MnZnCl4 (Cmmm)

MnZnCl4 was modelled from MnZnF4 (Cmmm; itself made from MnF2 by substitution) by replacing F by Cl.

Structure relaxed by PBE in the program VASP.

Computing times, on virtual CPUs of a shared server
Method | k-points | One run
PBE (VASP) | 4×4×6 | 4 min on 2 CPUs
One run is the wall time to compute the 6-atom cell from scratch, at fixed geometry with those k-points, plus any analysis of its bands, orbitals and charges, which differs between methods.

A machine-learned potential finds that this structure, once disturbed, distorts and gains at least 42 meV per atom. The formation energy's elemental references include antiferromagnetic fcc Mn. The spins were started parallel, and another order may lie lower.

The crystal is orthorhombic, Cmmm (No. 65), with a = 8.586 Å, b = 8.655 Å, c = 3.651 Å. Its sites are Cl 4i (0, 0.305, 0), 4h (0.189, 0, 1/2); Mn 2c (0, 1/2, 1/2); Zn 2a (0, 0, 0). Mn has 6 Cl at 2.48 to 2.67 Å; Zn has 6 Cl at 2.44 to 2.64 Å.

Property | PBE
Band gap (eV) | 1.39
Formation energy (eV/atom) | −1.067
Spin moment per atom (μB) | 0.83
Volume per atom (Å³) | 22.61

In PBE the valence edge is mainly Mn d and Cl p; the conduction edge is mainly Mn d.